Relaxed structures: CoNiSi4

The amount of Sn in CoNiSi4 was varied, by putting it in place of one Si atom (10-fold site) in cells of 24 and 6 atoms. In each cell the atoms and the lattice relaxed.

Sn substituting for Si (10-fold site) in CoNiSi4 (R-3m), 6.25% Sn, relaxed in LDA (VASP):
{"group": "R3m", "cell": {"a": 7.587, "c": 18.596}, "sites": [["Co", "3a", 0, 0, 0.5001], ["Co", "9b", 0.1729, 0.3459, 0.8318], ["Ni", "3a", 0, 0, 0.0051], ["Ni", "9b", 0.1672, 0.3345, 0.3333], ["Si", "3a", 0, 0, 0.1269], ["Si", "3a", 0, 0, 0.3769], ["Si", "3a", 0, 0, 0.6229], ["Si", "9b", 0.0068, 0.5034, 0.1249], ["Si", "9b", 0.1667, 0.3334, 0.7103], ["Si", "9b", 0.1668, 0.3336, 0.2062], ["Si", "9b", 0.1709, 0.3419, 0.9579], ["Sn", "3a", 0, 0, 0.8747]]}

Sn substituting for Si (10-fold site) in CoNiSi4 (R-3m), 25% Sn, relaxed in LDA (VASP):
6
Lattice="-3.858 0 0 1.929 -3.3411 0 -1.929 1.1137 6.608" pbc="T T T"
Ni -3.858 0 0.072
Si -1.929 -1.114 0.883
Si -3.858 0 2.387
Co -1.929 -1.114 3.098
Sn 0 -2.227 4.161
Si -1.929 -1.114 5.919
